Relaxed structures: Ru3CoAl6

In Ru3CoAl6, every Ru atom was replaced by Ni or Ir. Each began in the structure of Ru3CoAl6, and the atoms and the lattice relaxed within its symmetry.

Ni3CoAl6 (P3m1), held on the lattice of Ru3CoAl6, relaxed in PBEsol (Quantum ESPRESSO):
{"group": "P3m1", "cell": {"a": 4.126, "c": 10.03}, "sites": [["Al", "1a", 0, 0, 0.3266], ["Al", "1a", 0, 0, 0.8204], ["Al", "1b", "1/3", "2/3", 0.5083], ["Al", "1b", "1/3", "2/3", 0.9988], ["Al", "1c", "2/3", "1/3", 0.1755], ["Al", "1c", "2/3", "1/3", 0.6732], ["Co", "1a", 0, 0, 0.5715], ["Ni", "1a", 0, 0, 0.0706], ["Ni", "1c", "2/3", "1/3", 0.4259], ["Ni", "1c", "2/3", "1/3", 0.9291]]}
